Relaxed structures: K4NiPdTe4

In K4NiPdTe4, every Te atom was replaced by S or Se. Each began in the structure of K4NiPdTe4, and the atoms and the lattice relaxed within its symmetry.

K4NiPdTe4 (C2/m), relaxed in HSE06 (VASP):
{"group": "C2/m", "cell": {"a": 11.067, "b": 7.955, "c": 7.86, "beta": 110.78}, "sites": [["K", "4i", 0.1955, 0.5, 0.5978], ["K", "4i", 0.2019, 0.5, 0.1001], ["Ni", "2a", 0, 0, 0], ["Pd", "2c", 0, 0, 0.5], ["Te", "8j", 0.0023, 0.2137, 0.2419]]}

K4NiPdS4 (C2/m), relaxed in PBEsol (GPAW):
{"group": "C2/m", "cell": {"a": 9.966, "b": 6.964, "c": 7.018, "beta": 110.56}, "sites": [["K", "4i", 0.1877, 0.5, 0.595], ["K", "4i", 0.1948, 0.5, 0.0946], ["Ni", "2a", 0, 0, 0], ["Pd", "2c", 0, 0, 0.5], ["S", "8j", 0.0035, 0.2108, 0.2386]]}

K4NiPdS4 (C2/m), relaxed in r2SCAN (VASP):
{"group": "C2/m", "cell": {"a": 10.011, "b": 7.098, "c": 7.04, "beta": 110.51}, "sites": [["K", "4i", 0.1874, 0.5, 0.5948], ["K", "4i", 0.1944, 0.5, 0.0945], ["Ni", "2a", 0, 0, 0], ["Pd", "2c", 0, 0, 0.5], ["S", "8j", 0.0033, 0.2108, 0.2393]]}

K4NiPdSe4 (C2/m), relaxed in PBEsol (GPAW):
{"group": "C2/m", "cell": {"a": 10.331, "b": 7.252, "c": 7.334, "beta": 110.74}, "sites": [["K", "4i", 0.1925, 0.5, 0.5971], ["K", "4i", 0.2005, 0.5, 0.0978], ["Ni", "2a", 0, 0, 0], ["Pd", "2c", 0, 0, 0.5], ["Se", "8j", 0.0035, 0.2153, 0.2393]]}

K4NiPdSe4 (C2/m), relaxed in r2SCAN (VASP):
{"group": "C2/m", "cell": {"a": 10.367, "b": 7.396, "c": 7.363, "beta": 110.74}, "sites": [["K", "4i", 0.1916, 0.5, 0.5966], ["K", "4i", 0.1992, 0.5, 0.0974], ["Ni", "2a", 0, 0, 0], ["Pd", "2c", 0, 0, 0.5], ["Se", "8j", 0.0033, 0.2147, 0.24]]}

K4NiPdSe4 (C2/m), held on the lattice of K4NiPdTe4, relaxed in HSE06 (VASP):
{"group": "C2/m", "cell": {"a": 11.067, "b": 7.954, "c": 7.86, "beta": 110.78}, "sites": [["K", "4i", 0.1965, 0.5, 0.5981], ["K", "4i", 0.1974, 0.5, 0.0987], ["Ni", "2a", 0, 0, 0], ["Pd", "2c", 0, 0, 0.5], ["Se", "8j", 0.0009, 0.1964, 0.2403]]}

K4NiPdSe4 (C2/m), held on the lattice of K4NiPdTe4, relaxed in PBEsol (GPAW):
{"group": "C2/m", "cell": {"a": 10.966, "b": 7.736, "c": 7.805, "beta": 110.77}, "sites": [["K", "4i", 0.1985, 0.5, 0.6], ["K", "4i", 0.1994, 0.5, 0.0987], ["Ni", "2a", 0, 0, 0], ["Pd", "2c", 0, 0, 0.5], ["Se", "8j", 0.0012, 0.1975, 0.238]]}

K4NiPdSe4 (C2/m), held on the lattice of K4NiPdTe4, relaxed in r2SCAN (VASP):
{"group": "C2/m", "cell": {"a": 11.025, "b": 7.91, "c": 7.874, "beta": 110.86}, "sites": [["K", "4i", 0.1972, 0.5, 0.5989], ["K", "4i", 0.1986, 0.5, 0.0986], ["Ni", "2a", 0, 0, 0], ["Pd", "2c", 0, 0, 0.5], ["Se", "8j", 0.0012, 0.1979, 0.239]]}
